Ga2Al3P3As2 (Imm2)

The starting structure is that of AlP (F-43m), with 2/5 of the Al replaced by Ga and 2/5 of the P replaced by As in one ordered arrangement.

How was it computed?
The geometry is from PBE (VASP, 450 eV cutoff) under symmetry constraints. Single-point runs followed with the hybrid PBE0@PBE (GPAW). Values from the machine-learned potential PET-MAD-S 1.6 follow a separate relaxation.

The formation energy's elemental references include orthorhombic P.

Where are the atoms?
The crystal is orthorhombic (Imm2). Its primitive cell in fractional coordinates:
a, b, c = 3.96, 5.594, 10.467 Å; α, β, γ = 74.5°, 100.9°, 90°
Al 0 0.9923 0
Al 0.5999 0.4106 0.1999
Al 0.4001 0.6104 0.8001
P 0.6999 0.5496 0.3999
P 0.3001 0.9494 0.6001
P 0.5 0.7511 0
Ga 0.2036 0.7896 0.4072
Ga 0.7964 0.1968 0.5928
As 0.1012 0.1489 0.2024
As 0.8988 0.3514 0.7976

Al has 2 As at 2.46 to 2.47 and 2 P at 2.39 to 2.40 Å; Ga has 1 As at 2.48 and 3 P at 2.39 to 2.40 Å.

What does the calculation predict?
Property | Method and value
Band gap (eV) | PBE gives 1.51, PBE0@PBE gives 2.80
Formation energy (eV/atom) | PBE gives −0.489, PET-MAD-S 1.6 gives −0.599
Volume per atom (Å³) | PBE gives 21.91, PET-MAD-S 1.6 gives 21.36
Mean static permittivity | PBE gives 12.0
Bulk modulus (GPa) | PBE gives 74, PET-MAD-S 1.6 gives 73
Harmonic-mean hole mass (m_e) | PBE gives 0.24

In PBE the gap is indirect; the valence edge is mainly As p and P p.

What is known of its stability?
At 0 K, PBE finds no imaginary vibration at the zone centre.

Computing times, on virtual CPUs of a shared server
Method | k-points | One run
PBE (VASP) | 6×6×6 | not given
r2SCAN (GPAW) | 6×6×6 | 16 min on 2 CPUs
PBE0@PBE (GPAW) | 4×4×4 | 16 min on 2 CPUs
PET-MAD-S 1.6 | n/a | under 1 s on 1 CPU
One run is the wall time to compute the 10-atom cell from scratch, at fixed geometry with those k-points, plus any analysis of its bands, orbitals and charges, which differs between methods.